Relaxed structures: YN

The amount of Ru in YN was varied, by putting it in place of one Y atom in cells of 32, 16 and 8 atoms. In each cell the atoms and the lattice relaxed.

YN (Fm-3m), relaxed in PBE0 (our DFT code):
{"group": "Fm-3m", "cell": {"a": 4.882}, "sites": [["N", "4b", 0, 0, 0.5], ["Y", "4a", 0, 0, 0]]}

Ru substituting for Y in YN (Fm-3m), 6.25% Ru, spin-polarized, relaxed in r2SCAN (our DFT code):
{"group": "Im-3m", "cell": {"a": 9.701}, "sites": [["N", "8c", 0.25, 0.25, 0.25], ["N", "12d", 0, 0.25, 0.5], ["N", "12e", 0, 0, 0.2449], ["Ru", "2a", 0, 0, 0], ["Y", "6b", 0, 0, 0.5], ["Y", "24h", 0, 0.2474, 0.2474]]}

Ru substituting for Y in YN (Fm-3m), 6.25% Ru, spin-polarized, relaxed in PBEsol (our DFT code):
{"group": "Im-3m", "cell": {"a": 9.619}, "sites": [["N", "8c", 0.25, 0.25, 0.25], ["N", "12d", 0, 0.25, 0.5], ["N", "12e", 0, 0, 0.2438], ["Ru", "2a", 0, 0, 0], ["Y", "6b", 0, 0, 0.5], ["Y", "24h", 0, 0.2474, 0.2474]]}

Ru substituting for Y in YN (Fm-3m), 6.25% Ru, spin-polarized, relaxed in r2SCAN+rVV10 (our DFT code):
{"group": "Im-3m", "cell": {"a": 9.678}, "sites": [["N", "8c", 0.25, 0.25, 0.25], ["N", "12d", 0, 0.25, 0.5], ["N", "12e", 0, 0, 0.2449], ["Ru", "2a", 0, 0, 0], ["Y", "6b", 0, 0, 0.5], ["Y", "24h", 0, 0.2474, 0.2474]]}

Ru substituting for Y in YN (Fm-3m), 12.5% Ru, relaxed in r2SCAN (our DFT code):
{"group": "Fm-3m", "cell": {"a": 9.607}, "sites": [["N", "8c", 0.25, 0.25, 0.25], ["N", "24e", 0, 0, 0.2468], ["Ru", "4a", 0, 0, 0], ["Y", "4b", 0, 0, 0.5], ["Y", "24d", 0, 0.25, 0.25]]}

Ru substituting for Y in YN (Fm-3m), 12.5% Ru, relaxed in PBEsol (our DFT code):
{"group": "Fm-3m", "cell": {"a": 9.523}, "sites": [["N", "8c", 0.25, 0.25, 0.25], ["N", "24e", 0, 0, 0.2455], ["Ru", "4a", 0, 0, 0], ["Y", "4b", 0, 0, 0.5], ["Y", "24d", 0, 0.25, 0.25]]}

Ru substituting for Y in YN (Fm-3m), 12.5% Ru, relaxed in r2SCAN+rVV10 (our DFT code):
{"group": "Fm-3m", "cell": {"a": 9.583}, "sites": [["N", "8c", 0.25, 0.25, 0.25], ["N", "24e", 0, 0, 0.2467], ["Ru", "4a", 0, 0, 0], ["Y", "4b", 0, 0, 0.5], ["Y", "24d", 0, 0.25, 0.25]]}

Ru substituting for Y in YN (Fm-3m), 12.5% Ru, relaxed in HSE06 (our DFT code):
{"group": "Fm-3m", "cell": {"a": 9.572}, "sites": [["N", "8c", 0.25, 0.25, 0.25], ["N", "24e", 0, 0, 0.2466], ["Ru", "4a", 0, 0, 0], ["Y", "4b", 0, 0, 0.5], ["Y", "24d", 0, 0.25, 0.25]]}

Ru substituting for Y in YN (Fm-3m), 25% Ru, spin-polarized, relaxed in r2SCAN (our DFT code):
{"group": "R3m", "cell": {"a": 6.809, "c": 8.349}, "sites": [["N", "3a", 0, 0, 0.4935], ["N", "9b", 0.0224, 0.5112, 0.5104], ["Ru", "3a", 0, 0, 0.9435], ["Y", "9b", 0.0003, 0.5001, 0.9977]]}

Ru substituting for Y in YN (Fm-3m), 25% Ru, spin-polarized, relaxed in PBEsol (our DFT code):
{"group": "R3m", "cell": {"a": 6.759, "c": 8.303}, "sites": [["N", "3a", 0, 0, 0.4928], ["N", "9b", 0.0221, 0.5111, 0.5124], ["Ru", "3a", 0, 0, 0.9382], ["Y", "9b", 0.0002, 0.5001, 0.9977]]}

Ru substituting for Y in YN (Fm-3m), 25% Ru, spin-polarized, relaxed in LDA (GPAW):
{"group": "R3m", "cell": {"a": 6.697, "c": 8.214}, "sites": [["N", "3a", 0, 0, 0.4922], ["N", "9b", 0.0228, 0.5114, 0.513], ["Ru", "3a", 0, 0, 0.9385], ["Y", "9b", 0.0003, 0.5002, 0.9972]]}

Ru substituting for Y in YN (Fm-3m), 25% Ru, spin-polarized, relaxed in r2SCAN+rVV10 (our DFT code):
{"group": "R3m", "cell": {"a": 6.78, "c": 8.303}, "sites": [["N", "3a", 0, 0, 0.5042], ["N", "9b", 0.1772, 0.3545, 0.8224], ["Ru", "3a", 0, 0, 0.05], ["Y", "9b", 0.1667, 0.3335, 0.334]]}
